Computed properties of CeBiTe (P4/nmm)

CeBiTe was derived from LaBiTe (P4/nmm) by replacing La by Ce.

VASP relaxed the cell in PBEsol, with PBE PAW potentials (Te, Ce, Bi_d), a 500 eV cutoff, Gaussian smearing of 0.1 eV. A copy was also relaxed with the machine-learned potential PET-OMat-S and r2SCAN (VASP).

Computing times, on virtual CPUs of a shared Intel Xeon server
Method | k-points | One run
PBEsol (VASP) | 8×8×4 | 5.3 min on 4 CPUs
r2SCAN (VASP) | 8×8×4 | 2.3 min on 16 CPUs
PET-OMat-S | n/a | under 1 s on 1 CPU
One run is the wall time to compute the 6-atom cell from scratch, at fixed geometry with those k-points, plus any analysis of its bands, orbitals and charges, which differs between methods.

PBEsol: Without U the 4f levels lie too near the Fermi level. r2SCAN: Without U the 4f levels lie too near the Fermi level. The spins were started parallel, and another order may lie lower.

Method | Formation energy (eV/atom) | Spin moment per atom (μB) | Volume per atom (Å³) | Bulk modulus (GPa)
PBEsol | −1.021 | 0.23 | 29.68 | n/a
PET-OMat-S | −1.050 | n/a | 31.67 | 52
r2SCAN | −1.259 | 0.32 | 31.86 | n/a

It has no band gap in PBEsol, and the states at the Fermi level are mainly Ce f. r2SCAN-L in the program VASP has no result, as it failed a test of convergence. The hybrid HSE06 in the program VASP has no result, as it failed a test of convergence.

The measured lattice constant a is 4.4594 Å at 298 K (Weiland et al., 2019), while PBEsol gives 4.413 Å. The measured lattice constant c is 9.4722 Å at 298 K (Weiland et al., 2019), while PBEsol gives 9.142 Å. The measured volume per atom is 31.39 Å³ at 298 K (Weiland et al., 2019), while PBEsol gives 29.68 Å³.

At 0 K, PET-OMat-S finds no imaginary vibration in a supercell of 24 atoms.

The crystal is tetragonal (P4/nmm). Its primitive cell in POSCAR format:
CeBiTe
1.0
4.4135 0 0
0 4.4135 0
0 0 9.1418
Te Ce Bi
2 2 2
Direct
0.5 0 0.6351
0 0.5 0.3649
0.5 0 0.2842
0 0.5 0.7158
0 0 0
0.5 0.5 0